Computed properties of Cs2PtTeO6 (P-3m1)

This crystal was modelled from Cs2PdTeO6 (P-3m1) by replacing Pd by Pt.

r2SCAN: meta-GGA DFT (VASP), gave the structure
HSE06: hybrid DFT (VASP), relaxed for itself
PBEsol: plane-wave DFT (VASP), relaxed for itself
PET-OMAD-S: machine-learned potential, relaxed for itself

Computing times, on virtual CPUs of a shared Intel Xeon server
Method | k-points | One run
r2SCAN (VASP) | 5×5×5 | 4.5 min on 2 CPUs
PBEsol (VASP) | 5×5×5 | 2.7 min on 1 CPU
revTPSS (VASP) | 5×5×5 | 3.6 min on 2 CPUs
r2SCAN-L (VASP) | 5×5×5 | 3.7 min on 2 CPUs
B3LYP (VASP) | 3×3×3 | 7.3 min on 16 CPUs
HSE06 (VASP) | 3×3×3 | 7.6 min on 16 CPUs
PET-OMAD-S | n/a | under 1 s on 1 CPU
One run is the wall time to compute the 10-atom cell from scratch, at fixed geometry with those k-points, plus any analysis of its bands, orbitals and charges, which differs between methods. Semilocal runs correct the energies, forces and stresses of B3LYP (VASP) and HSE06 (VASP) for a coarse k-mesh, and a single run's time leaves them out.

Spin-orbit coupling is left out of the properties listed below, though the crystal holds Pt and Te. The HSE06 k-mesh is coarse, which can put its gap about 0.05 eV off.

Property | r2SCAN | HSE06 | PBEsol | PET-OMAD-S
Band gap (eV) | 3.11 | 4.67 | 2.76 | n/a
Formation energy (eV/atom) | −1.334 | −1.197 | −1.272 | n/a
Volume per atom (Å³) | 19.46 | 19.83 | 19.20 | 19.50
Bulk modulus (GPa) | 37 | n/a | 35 | 33
Harmonic-mean electron mass (m_e) | 4.218 | n/a | n/a | n/a
Mean electronic permittivity | n/a | n/a | 3.66 | n/a
Shear modulus (GPa) | 14 | n/a | 14 | 15
Highest TO phonon at Γ (cm⁻¹) | n/a | n/a | 680 | 683

In r2SCAN the gap is indirect; the valence edge is mainly Pt d and O p; the conduction edge is mainly Pt d and O p.

At 0 K, PBEsol finds no imaginary vibration at the zone centre.

{"space_group": "P-3m1 (No. 164)", "abc_angstrom": [6.429, 6.429, 5.436], "angles": [90, 90, 120], "sites": [["O", "6i", 0.2636, 0.1318, 0.2628], ["Pt", "1a", 0, 0, 0], ["Te", "1b", 0, 0, 0.5], ["Cs", "2d", 0.3333, 0.6667, 0.1998]]}